Relaxed structures: Hf3Ti4CN6

The amount of Sn in Hf3Ti4CN6 was varied, by putting it in place of one Ti atom (site 3 of 4) in cells of 42 and 14 atoms. In each cell the atoms and the lattice relaxed.

Hf3Ti4CN6 (R3m), relaxed in PBEsol:
{"group": "R3m", "cell": {"a": 3.091, "c": 52.515}, "sites": [["C", "3a", 0, 0, 0.9262], ["Hf", "3a", 0, 0, 0.0033], ["Hf", "3a", 0, 0, 0.2847], ["Hf", "3a", 0, 0, 0.855], ["N", "3a", 0, 0, 0.0732], ["N", "3a", 0, 0, 0.2129], ["N", "3a", 0, 0, 0.3612], ["N", "3a", 0, 0, 0.4969], ["N", "3a", 0, 0, 0.6447], ["N", "3a", 0, 0, 0.7848], ["Ti", "3a", 0, 0, 0.1403], ["Ti", "3a", 0, 0, 0.4291], ["Ti", "3a", 0, 0, 0.5704], ["Ti", "3a", 0, 0, 0.7175]]}

Hf3Ti4CN6 (R3m), relaxed in r2SCAN+D3(BJ):
{"group": "R3m", "cell": {"a": 3.101, "c": 52.642}, "sites": [["C", "3a", 0, 0, 0.0737], ["Hf", "3a", 0, 0, 0.145], ["Hf", "3a", 0, 0, 0.7154], ["Hf", "3a", 0, 0, 0.9967], ["N", "3a", 0, 0, 0.2152], ["N", "3a", 0, 0, 0.3552], ["N", "3a", 0, 0, 0.5029], ["N", "3a", 0, 0, 0.639], ["N", "3a", 0, 0, 0.7874], ["N", "3a", 0, 0, 0.9268], ["Ti", "3a", 0, 0, 0.2825], ["Ti", "3a", 0, 0, 0.4294], ["Ti", "3a", 0, 0, 0.5709], ["Ti", "3a", 0, 0, 0.8598]]}

Hf3Ti4CN6 (R3m), relaxed in HSE03:
{"group": "R3m", "cell": {"a": 3.103, "c": 52.631}, "sites": [["C", "3a", 0, 0, 0.0739], ["Hf", "3a", 0, 0, 0.1451], ["Hf", "3a", 0, 0, 0.7154], ["Hf", "3a", 0, 0, 0.9966], ["N", "3a", 0, 0, 0.2153], ["N", "3a", 0, 0, 0.3552], ["N", "3a", 0, 0, 0.5032], ["N", "3a", 0, 0, 0.6387], ["N", "3a", 0, 0, 0.7873], ["N", "3a", 0, 0, 0.9267], ["Ti", "3a", 0, 0, 0.2825], ["Ti", "3a", 0, 0, 0.4295], ["Ti", "3a", 0, 0, 0.5708], ["Ti", "3a", 0, 0, 0.8599]]}

Hf3Ti4CN6 (R3m), relaxed in HSE06:
{"group": "R3m", "cell": {"a": 3.102, "c": 52.581}, "sites": [["C", "3a", 0, 0, 0.9261], ["Hf", "3a", 0, 0, 0.0035], ["Hf", "3a", 0, 0, 0.2846], ["Hf", "3a", 0, 0, 0.8549], ["N", "3a", 0, 0, 0.0733], ["N", "3a", 0, 0, 0.2126], ["N", "3a", 0, 0, 0.3614], ["N", "3a", 0, 0, 0.4969], ["N", "3a", 0, 0, 0.6448], ["N", "3a", 0, 0, 0.7847], ["Ti", "3a", 0, 0, 0.1401], ["Ti", "3a", 0, 0, 0.4292], ["Ti", "3a", 0, 0, 0.5705], ["Ti", "3a", 0, 0, 0.7175]]}

Sn substituting for Ti (site 3 of 4) in Hf3Ti4CN6 (R3m), 8.33% Sn, relaxed in r2SCAN:
42
Lattice="-4.6899 -2.7082 0.0002 -4.6894 2.7075 0.0004 1.5643 -0.9032 -17.7221" pbc="T T T"
Hf -7.802 -0.897 -17.574
Hf -4.688 -0.919 -17.574
Hf -1.573 -0.897 -17.573
N -3.125 -1.806 -16.293
N -4.687 0.901 -16.295
N -1.562 0.901 -16.293
Ti -4.688 -2.659 -15.133
Ti -6.295 -0.027 -15.133
Ti -3.083 -0.026 -15.136
N -7.806 -0.899 -13.855
N -4.688 -0.914 -13.856
N -1.571 -0.898 -13.856
Sn -4.688 0.901 -12.683
Ti -3.126 -1.806 -12.584
Ti -1.562 0.902 -12.584
N -6.236 0.009 -11.412
N -3.142 0.009 -11.411
N 0 -0.02 -11.412
Ti -4.691 -0.893 -10.174
Ti -1.553 -0.909 -10.175
Ti -3.135 1.801 -10.174
N -3.126 -1.806 -8.978
N -4.69 0.902 -8.961
N -1.563 0.902 -8.978
Hf -4.69 -2.706 -7.674
Hf -6.255 -0.002 -7.674
Hf -3.124 -0.002 -7.675
N -4.69 -0.903 -6.399
N -1.563 -0.903 -6.398
N -3.126 1.805 -6.399
Ti -3.125 -1.805 -5.093
Ti -4.691 0.903 -5.093
Ti -1.563 0.9 -5.093
C -6.253 0 -3.912
C -3.125 -0.001 -3.913
C 0 0 -3.913
Hf -4.69 -0.903 -2.611
Hf -1.563 -0.903 -2.601
Hf -3.127 1.805 -2.611
N -3.126 -1.806 -1.193
N -4.689 0.902 -1.192
N -1.563 0.903 -1.193

Sn substituting for Ti (site 3 of 4) in Hf3Ti4CN6 (R3m), 8.33% Sn, relaxed in PBEsol:
42
Lattice="-4.6602 -2.6911 -0.0001 -4.6598 2.6903 -0.0002 1.5528 -0.8965 -17.6172" pbc="T T T"
Hf -7.759 -0.893 -17.474
Hf -4.661 -0.906 -17.474
Hf -1.561 -0.893 -17.473
N -3.107 -1.794 -16.184
N -4.66 0.896 -16.189
N -1.554 0.897 -16.184
Ti -4.66 -2.667 -15.039
Ti -6.235 -0.013 -15.039
Ti -3.087 -0.012 -15.04
N -7.757 -0.892 -13.781
N -4.66 -0.909 -13.781
N -1.564 -0.891 -13.781
Sn -4.66 0.896 -12.586
Ti -3.107 -1.794 -12.534
Ti -1.553 0.897 -12.534
N -6.211 0.001 -11.339
N -3.109 0.001 -11.338
N 0 -0.003 -11.339
Ti -4.661 -0.896 -10.105
Ti -1.552 -0.898 -10.105
Ti -3.108 1.794 -10.105
N -3.107 -1.794 -8.936
N -4.661 0.897 -8.923
N -1.553 0.897 -8.936
Hf -4.66 -2.687 -7.63
Hf -6.217 -0.003 -7.63
Hf -3.104 -0.002 -7.631
N -4.66 -0.896 -6.344
N -1.553 -0.897 -6.343
N -3.107 1.793 -6.344
Ti -3.107 -1.794 -5.075
Ti -4.661 0.897 -5.076
Ti -1.554 0.896 -5.075
C -6.214 -0.001 -3.898
C -3.106 0 -3.898
C 0 0.001 -3.898
Hf -4.66 -0.897 -2.588
Hf -1.553 -0.897 -2.583
Hf -3.107 1.794 -2.588
N -3.107 -1.794 -1.191
N -4.66 0.897 -1.191
N -1.553 0.897 -1.191

Sn substituting for Ti (site 3 of 4) in Hf3Ti4CN6 (R3m), 8.33% Sn, relaxed in r2SCAN+D3(BJ):
42
Lattice="-4.6722 -2.6981 0.0003 -4.6717 2.6972 0.0005 1.5588 -0.9 -17.6562" pbc="T T T"
Hf -7.773 -0.894 -17.506
Hf -4.67 -0.915 -17.506
Hf -1.566 -0.894 -17.505
N -3.113 -1.8 -16.227
N -4.669 0.897 -16.229
N -1.555 0.898 -16.227
Ti -4.669 -2.652 -15.071
Ti -6.267 -0.026 -15.071
Ti -3.074 -0.024 -15.074
N -7.779 -0.898 -13.802
N -4.67 -0.907 -13.802
N -1.561 -0.897 -13.803
Sn -4.67 0.898 -12.629
Ti -6.228 -1.799 -12.545
Ti -3.114 -1.8 -12.545
N -6.214 0.008 -11.371
N -3.128 0.007 -11.37
N 0 -0.017 -11.372
Ti -4.674 -0.894 -10.136
Ti -1.55 -0.904 -10.137
Ti -3.12 1.797 -10.136
N -3.115 -1.799 -8.95
N -4.672 0.899 -8.933
N -1.557 0.899 -8.95
Hf -4.672 -2.695 -7.648
Hf -6.232 -0.002 -7.648
Hf -3.112 -0.002 -7.65
N -4.672 -0.899 -6.373
N -1.557 -0.9 -6.372
N -3.115 1.798 -6.373
Ti -3.113 -1.798 -5.078
Ti -4.673 0.9 -5.078
Ti -1.557 0.897 -5.078
C -6.23 0 -3.9
C -3.114 -0.001 -3.901
C 0 0 -3.901
Hf -4.672 -0.899 -2.6
Hf -1.557 -0.9 -2.59
Hf -3.115 1.798 -2.6
N -3.114 -1.799 -1.188
N -4.672 0.899 -1.187
N -1.557 0.899 -1.188

Sn substituting for Ti (site 3 of 4) in Hf3Ti4CN6 (R3m), 8.33% Sn, relaxed in HSE06:
42
Lattice="-4.6764 -2.7006 0.0002 -4.6758 2.6996 0.0004 1.5598 -0.9006 -17.6585" pbc="T T T"
Hf -7.765 -0.885 -17.501
Hf -4.675 -0.934 -17.501
Hf -1.585 -0.885 -17.502
N -3.117 -1.801 -16.229
N -4.675 0.899 -16.22
N -1.558 0.899 -16.229
Ti -4.676 -2.585 -15.077
Ti -6.335 -0.059 -15.077
Ti -3.017 -0.058 -15.081
N -7.764 -0.885 -13.791
N -4.675 -0.934 -13.792
N -1.585 -0.885 -13.793
Sn -4.674 0.899 -12.698
Ti -3.115 -1.801 -12.468
Ti -1.557 0.898 -12.468
N -6.205 0.015 -11.369
N -3.144 0.015 -11.368
N 0.001 -0.033 -11.369
Ti -1.507 -0.93 -10.16
Ti -4.674 -0.844 -10.156
Ti -3.165 1.77 -10.156
N -6.235 -1.8 -8.961
N -3.118 -1.801 -8.961
N -4.674 0.899 -8.922
Hf -6.235 0.001 -7.647
Hf -3.116 -0.001 -7.647
Hf -0.001 0 -7.648
N -7.792 -0.9 -6.375
N -4.676 -0.902 -6.376
N -1.56 -0.899 -6.373
Ti -3.112 -1.797 -5.085
Ti -4.682 0.903 -5.082
Ti -1.559 0.894 -5.085
C -6.236 0.001 -3.914
C -3.114 -0.002 -3.915
C -0.002 0 -3.915
Hf -4.677 -0.899 -2.616
Hf -1.558 -0.901 -2.591
Hf -3.119 1.799 -2.616
N -6.235 -1.8 -1.191
N -3.119 -1.801 -1.192
N -4.676 0.899 -1.19

Sn substituting for Ti (site 3 of 4) in Hf3Ti4CN6 (R3m), 25% Sn, relaxed in r2SCAN:
14
Lattice="-3.1483 0 0 1.5741 -2.7258 0.0131 1.5741 0.8144 19.814" pbc="T T T"
N -1.588 -0.733 0.975
Ti -0.014 -1.641 2.303
N 1.56 -2.541 3.212
Sn -0.014 0.199 5.379
N -0.014 -1.794 8.335
Ti -0.014 0.029 9.024
N 1.56 -0.876 10.532
Hf -0.014 -1.778 11.767
N -0.014 0.045 13.002
Ti 1.56 -0.858 14.321
C -0.014 -1.761 15.506
Hf -0.014 0.062 16.789
N 1.56 -0.84 18.212
Hf -0.014 -1.742 19.524

Sn substituting for Ti (site 3 of 4) in Hf3Ti4CN6 (R3m), 25% Sn, relaxed in r2SCAN+D3(BJ):
14
Lattice="-3.1348 0 0 1.5674 -2.7127 0.0711 1.5674 0.3878 19.6317" pbc="T T T"
N -1.581 -0.557 1.009
Ti -0.014 -1.441 2.351
N 1.553 -2.31 3.278
Sn 1.553 -2.259 5.461
N -0.014 -2.301 8.246
Ti -0.014 -0.468 8.925
N 1.553 -1.341 10.42
Hf -0.014 -2.214 11.686
N -0.014 -0.373 12.879
Ti 1.553 -1.243 14.203
C -0.014 -2.116 15.407
Hf -0.014 -0.274 16.651
N 1.553 -1.141 18.085
Hf -0.014 -2.009 19.414

Sn substituting for Ti (site 3 of 4) in Hf3Ti4CN6 (R3m), 25% Sn, relaxed in HSE03:
14
Lattice="-3.1391 0 0 1.5696 -2.7185 0.0177 1.5696 0.7791 19.8282" pbc="T T T"
N -1.584 -0.719 0.983
Ti -0.014 -1.621 2.29
N 1.556 -2.518 3.194
Sn 1.556 -2.498 5.384
N -0.014 -1.83 8.371
Ti -0.014 -0.012 9.053
N 1.556 -0.909 10.55
Hf -0.014 -1.807 11.797
N -0.014 0.013 13.028
Ti 1.556 -0.885 14.338
C -0.014 -1.784 15.507
Hf -0.014 0.036 16.799
N 1.556 -0.861 18.22
Hf -0.014 -1.759 19.526

Sn substituting for Ti (site 3 of 4) in Hf3Ti4CN6 (R3m), 25% Sn, relaxed in HSE06:
14
Lattice="-3.1377 0 0 1.5689 -2.7172 0.0179 1.5689 0.7769 19.8285" pbc="T T T"
N -1.583 -0.718 0.982
Ti -0.014 -1.619 2.289
N 1.555 -2.516 3.191
Sn 1.555 -2.496 5.38
N -0.014 -1.831 8.375
Ti -0.014 -0.014 9.055
N 1.555 -0.911 10.553
Hf -0.014 -1.809 11.8
N -0.014 0.011 13.028
Ti 1.555 -0.887 14.341
C -0.014 -1.785 15.507
Hf -0.014 0.034 16.797
N 1.555 -0.862 18.22
Hf -0.014 -1.76 19.524
